CdAl4P4Se (R3m)

The starting structure is a calculated one, made by putting other elements into a structure from the Materials Project or the Crystallography Open Database and relaxing it with the learned potential PET-OMat.

Structure relaxed by HSE06 in our DFT code. Relaxed separately: r2SCAN (our DFT code) and the machine-learned potential MACE-MPA-0.

Computing times, on virtual CPUs of a shared AMD EPYC server
Method | k-points | One run
HSE06 (our DFT code) | 7×7×7 | 87 s on 8 CPUs
HSE06 (VASP) | 4×4×4 | not given
r2SCAN (our DFT code) | 7×7×7 | 1.7 min on 1 CPU
r2SCAN+D4 (our DFT code) | 7×7×7 | 70 s on 2 CPUs
HSE12 (our DFT code) | 4×4×4 | 1.8 min on 2 CPUs
MACE-MPA-0 | n/a | under 1 s on 1 CPU
One run is the wall time to compute the 10-atom cell from scratch, at fixed geometry with those k-points, plus any analysis of its bands, orbitals and charges, which differs between methods. Semilocal runs correct the energies, forces and stresses of HSE06 (VASP) for a coarse k-mesh, and a single run's time leaves them out.

The formation energy's elemental references include orthorhombic P.

The crystal is trigonal (R3m). Its primitive cell in POSCAR format:
CdAl4P4Se
1.0
1.9616 3.3976 0
-1.9616 3.3976 0
0 -2.2651 16.3727
Al P Se Cd
4 4 1 1
Direct
0.8062 0.8062 0.4187
0.6008 0.6008 0.8023
0.4092 0.4092 0.2276
0.2035 0.2035 0.6105
0.9493 0.9493 0.8479
0.7577 0.7577 0.2731
0.5522 0.5522 0.6567
0.155 0.155 0.465
0.3604 0.3604 0.0812
0.0001 0.0001 0.0003

Cd has 1 P at 2.50 and 3 Se at 2.62 Å.

Property | HSE06 | r2SCAN | MACE-MPA-0
Band gap (eV) | 2.26 | 1.87 | n/a
Formation energy (eV/atom) | −0.706 | −0.719 | −0.584
Volume per atom (Å³) | 21.82 | 21.83 | 22.13
Bulk modulus (GPa) | n/a | n/a | 82
Harmonic-mean electron mass (m_e) | n/a | 0.351 | n/a
Harmonic-mean hole mass (m_e) | n/a | 0.47 | n/a

In HSE06 the gap is indirect; the valence edge is mainly Se p and P p; the conduction edge is mainly Al p and P s.

At 0 K, PBEsol in our DFT code finds no imaginary vibration at the zone centre.